Relaxed structures: K2PbZrSe4

In K2PbZrSe4, one K atom in 8 (site 1 of 2) was replaced by Rb, Sr or Ag. All runs used one cell of 32 atoms, in which the atoms and the lattice relaxed.

Rb substituting for K (site 1 of 2) in K2PbZrSe4 (P2/m), 1 in 8, relaxed in r2SCAN:
{"group": "C2/m", "cell": {"a": 14.955, "b": 16.555, "c": 9.186, "beta": 124.53}, "sites": [["K", "2b", 0, 0.5, 0], ["K", "4g", 0, 0.2503, 0], ["K", "8j", 0.2498, 0.3749, 0.0002], ["Pb", "8j", 0.2497, 0.3748, 0.4993], ["Rb", "2a", 0, 0, 0], ["Se", "4i", 0.2173, 0.5, 0.706], ["Se", "4i", 0.2184, 0, 0.7074], ["Se", "8j", 0.0047, 0.1259, 0.3031], ["Se", "8j", 0.0048, 0.3751, 0.3009], ["Se", "8j", 0.219, 0.2503, 0.7075], ["Zr", "2c", 0, 0, 0.5], ["Zr", "2d", 0, 0.5, 0.5], ["Zr", "4h", 0, 0.2504, 0.5]]}

Rb substituting for K (site 1 of 2) in K2PbZrSe4 (P2/m), 1 in 8, relaxed in PBEsol:
{"group": "C2/m", "cell": {"a": 14.809, "b": 16.336, "c": 9.105, "beta": 124.61}, "sites": [["K", "2b", 0, 0.5, 0], ["K", "4g", 0, 0.2504, 0], ["K", "8j", 0.2498, 0.3749, 0.0001], ["Pb", "8j", 0.2498, 0.3749, 0.4995], ["Rb", "2a", 0, 0, 0], ["Se", "4i", 0.2181, 0.5, 0.7067], ["Se", "4i", 0.2191, 0, 0.708], ["Se", "8j", 0.0049, 0.1258, 0.303], ["Se", "8j", 0.005, 0.3751, 0.301], ["Se", "8j", 0.2196, 0.2503, 0.7081], ["Zr", "2c", 0, 0, 0.5], ["Zr", "2d", 0, 0.5, 0.5], ["Zr", "4h", 0, 0.2505, 0.5]]}

Sr substituting for K (site 1 of 2) in K2PbZrSe4 (P2/m), 1 in 8, relaxed in r2SCAN:
{"group": "C2/m", "cell": {"a": 14.886, "b": 16.611, "c": 9.007, "beta": 124.61}, "sites": [["K", "2b", 0, 0.5, 0], ["K", "4g", 0, 0.2532, 0], ["K", "8j", 0.248, 0.3737, 0.0009], ["Pb", "8j", 0.2486, 0.125, 0.4997], ["Se", "4i", 0.2195, 0, 0.7091], ["Se", "4i", 0.2276, 0.5, 0.7195], ["Se", "8j", 0.0037, 0.1218, 0.2878], ["Se", "8j", 0.005, 0.3762, 0.2989], ["Se", "8j", 0.2179, 0.25, 0.7075], ["Sr", "2a", 0, 0, 0], ["Zr", "2c", 0, 0, 0.5], ["Zr", "2d", 0, 0.5, 0.5], ["Zr", "4h", 0, 0.2541, 0.5]]}

Sr substituting for K (site 1 of 2) in K2PbZrSe4 (P2/m), 1 in 8, relaxed in PBEsol:
{"group": "C2/m", "cell": {"a": 14.743, "b": 16.361, "c": 8.933, "beta": 124.72}, "sites": [["K", "2b", 0, 0.5, 0], ["K", "4g", 0, 0.2533, 0], ["K", "8j", 0.2476, 0.3737, 0.0006], ["Pb", "8j", 0.2492, 0.125, 0.4997], ["Se", "4i", 0.2201, 0, 0.7095], ["Se", "4i", 0.2277, 0.5, 0.7201], ["Se", "8j", 0.0036, 0.1221, 0.2877], ["Se", "8j", 0.0053, 0.3759, 0.2993], ["Se", "8j", 0.2187, 0.2498, 0.7084], ["Sr", "2a", 0, 0, 0], ["Zr", "2c", 0, 0, 0.5], ["Zr", "2d", 0, 0.5, 0.5], ["Zr", "4h", 0, 0.2519, 0.5]]}

Ag substituting for K (site 1 of 2) in K2PbZrSe4 (P2/m), 1 in 8, relaxed in r2SCAN:
32
Lattice="-5.2393 0 -7.5392 7.5038 8.2478 0.0311 7.5038 -8.2478 0.0311" pbc="T T T"
Ag -3.767 -0.002 -7.144
Se -0.475 -0.002 -5.366
Se 3.693 -6.211 -5.319
Se 7.042 -4.1 -5.296
Se 7.042 4.096 -5.296
Se 3.693 6.207 -5.319
Se 3.693 -2.032 -5.228
Se 6.965 -0.002 -5.241
Se 3.693 2.028 -5.228
Zr 4.861 -4.1 -3.754
Zr 4.85 -0.002 -3.772
Zr 12.343 -0.002 -3.75
Zr 4.861 4.096 -3.754
Pb 1.043 -2.049 -3.709
Pb 8.6 -2.048 -3.742
Pb 1.043 2.045 -3.709
Pb 8.6 2.044 -3.742
Se 5.89 -6.177 -2.307
Se 5.949 -2.079 -2.255
Se 5.949 2.075 -2.255
Se 5.89 6.173 -2.307
Se 2.629 -4.154 -2.227
Se 10.139 -0.002 -2.182
Se 2.629 4.15 -2.227
Se 2.519 -0.002 -2.025
K 7.462 -4.278 -0.015
K 3.798 -2.186 -0.004
K 11.234 -2.019 0.038
K 7.455 -0.002 0.021
K 11.234 2.015 0.038
K 3.798 2.182 -0.004
K 7.462 4.274 -0.015

Ag substituting for K (site 1 of 2) in K2PbZrSe4 (P2/m), 1 in 8, relaxed in PBEsol:
32
Lattice="-5.2062 0 -7.4694 7.4381 8.1419 0.0436 7.4381 -8.1418 0.0436" pbc="T T T"
Ag -3.644 -0.002 -6.993
Se 3.643 -6.107 -5.265
Se -0.477 -0.002 -5.33
Se 3.643 6.103 -5.265
Se 6.988 -4.048 -5.228
Se 3.641 -2.004 -5.162
Se 6.888 -0.002 -5.171
Se 3.641 2 -5.162
Se 6.988 4.044 -5.228
Zr 4.811 -4.052 -3.709
Pb 1.023 -2.02 -3.664
Pb 8.504 -2.013 -3.693
Zr 4.777 -0.002 -3.704
Zr 12.216 -0.002 -3.722
Pb 1.023 2.016 -3.664
Pb 8.504 2.009 -3.693
Zr 4.811 4.049 -3.709
Se 5.823 -6.109 -2.279
Se 5.823 6.105 -2.279
Se 2.591 -4.105 -2.204
Se 5.898 -2.055 -2.224
Se 5.898 2.051 -2.223
Se 2.591 4.101 -2.204
Se 10.043 -0.002 -2.148
Se 2.495 -0.002 -1.963
K 7.394 -4.239 -0.021
K 3.783 -2.19 -0.004
K 7.39 -0.002 0.032
K 3.783 2.186 -0.004
K 7.394 4.235 -0.022
K 11.129 -1.99 0.059
K 11.129 1.986 0.059
